Crystal record: Mn3FePt4 (P4/mmm)

Mn3FePt4 was derived from Mn3FeCo4 (P4/mmm) by replacing Co by Pt.

How was it computed?
PBEsol: plane-wave DFT (VASP), gave the structure
HSE06: hybrid DFT (our DFT code), at the PBEsol geometry

Computing times, on virtual CPUs of a shared AMD EPYC server
Method | k-points | One run
PBEsol (VASP) | 12×12×3 | not given
TASK (VASP) | 12×12×3 | not given
r2SCAN (our DFT code) | 12×12×3 | 56 s on 1 CPU
HSE06 (our DFT code) | 10×10×3 | 59 s on 12 CPUs
PBEsol+DMFT (w2dynamics) | 14×14×4 | not given
One run is the wall time to compute the 8-atom cell from scratch, at fixed geometry with those k-points, plus any analysis of its bands, orbitals and charges, which differs between methods. DMFT's k-points and times are for primitive cells, which can have fewer atoms, and one run covers its bands and all the iterations of its loop.

The cell's proportions changed by 27% as it relaxed. The formation energy's elemental references include antiferromagnetic fcc Mn. The anisotropy is the energy with the spins across an axis, as a mean over such directions, less that with them along it. Here that axis is the crystal's main axis of symmetry. It is the spin-orbit part alone, with no dipolar or shape energy, for a perfectly ordered crystal at 0 K, from the magnetic force theorem on a finer k-mesh than the one listed (in the first method, 23×23×5). In tests on 17 metals, PBEsol gave the measured sign for 16, but came within a factor of two for only 10. HSE06 tends to make a metal's bands too wide and its moments too large, so a GGA is often nearer to measurement. Bulk Mn3FePt4 was computed with parallel spins. At its relaxed geometry under PBEsol, one antiparallel start ends about 225 meV per magnetic atom lower, so the moment, gap and stability given are not the ground state's.

Where are the atoms?
Tetragonal, P4/mmm (No. 123), with a = 2.807 Å, c = 14.319 Å
Mn 1a (0, 0, 0), 2g (0, 0, 0.2513)
Fe 1b (0, 0, 1/2)
Pt 2h (1/2, 1/2, 0.1252), 2h (1/2, 1/2, 0.3777)

What is known of its stability?
At 0 K, PBEsol in our DFT code finds no imaginary vibration at the zone centre.

What does the calculation predict?
Method | Formation energy (eV/atom) | Spin moment per atom (μB) | Volume per atom (Å³) | Magnetocrystalline anisotropy (positive for an easy axis), in meV/atom
PBEsol | −0.218 | 1.98 | 14.10 | 1.981
HSE06 | n/a | 2.19 | n/a | n/a

It has no band gap in PBEsol, and the states at the Fermi level are mainly Mn d and Pt d. It has none in HSE06 either. r2SCAN in our DFT code disagrees on the formation energy, giving −0.577 eV/atom. Dynamical mean-field theory (PBEsol+DMFT in w2dynamics; U = 6.6 eV and J = 0.82 eV on Fe d; U = 6 eV and J = 0.76 eV on Mn d) describes the paramagnet at 600 K. Such results depend on U and J. The paramagnet is a bad metal, in which d electrons of Mn and Fe scatter too strongly to form quasiparticles, so it has no mass enhancement. It has unscreened d moments of up to 3.9 μB.